Relaxed structures: ZnO

Biaxial strain was applied to ZnO in the (001) plane. Positive strain is tensile. The atoms and the rest of the lattice relaxed, so that the only stress is the imposed one.

ZnO (Fm-3m), -1% biaxial strain in the (001) plane, relaxed in PBEsol (VASP):
{"group": "I4/mmm", "cell": {"a": 2.992, "c": 4.326}, "sites": [["O", "2b", 0, 0, 0.5], ["Zn", "2a", 0, 0, 0]]}

ZnO (Fm-3m), -0.5% biaxial strain in the (001) plane, relaxed in PBEsol (VASP):
{"group": "I4/mmm", "cell": {"a": 3.007, "c": 4.3}, "sites": [["O", "2b", 0, 0, 0.5], ["Zn", "2a", 0, 0, 0]]}

ZnO (Fm-3m), +0.5% biaxial strain in the (001) plane, relaxed in PBEsol (VASP):
{"group": "I4/mmm", "cell": {"a": 3.037, "c": 4.249}, "sites": [["O", "2b", 0, 0, 0.5], ["Zn", "2a", 0, 0, 0]]}

ZnO (Fm-3m), +1% biaxial strain in the (001) plane, relaxed in PBEsol (VASP):
{"group": "I4/mmm", "cell": {"a": 3.052, "c": 4.225}, "sites": [["O", "2b", 0, 0, 0.5], ["Zn", "2a", 0, 0, 0]]}

ZnO (Fm-3m), +1% biaxial strain in the (001) plane, other dimensions held, relaxed in PBEsol (VASP):
{"group": "I4/mmm", "cell": {"a": 3.052, "c": 4.274}, "sites": [["O", "2b", 0, 0, 0.5], ["Zn", "2a", 0, 0, 0]]}
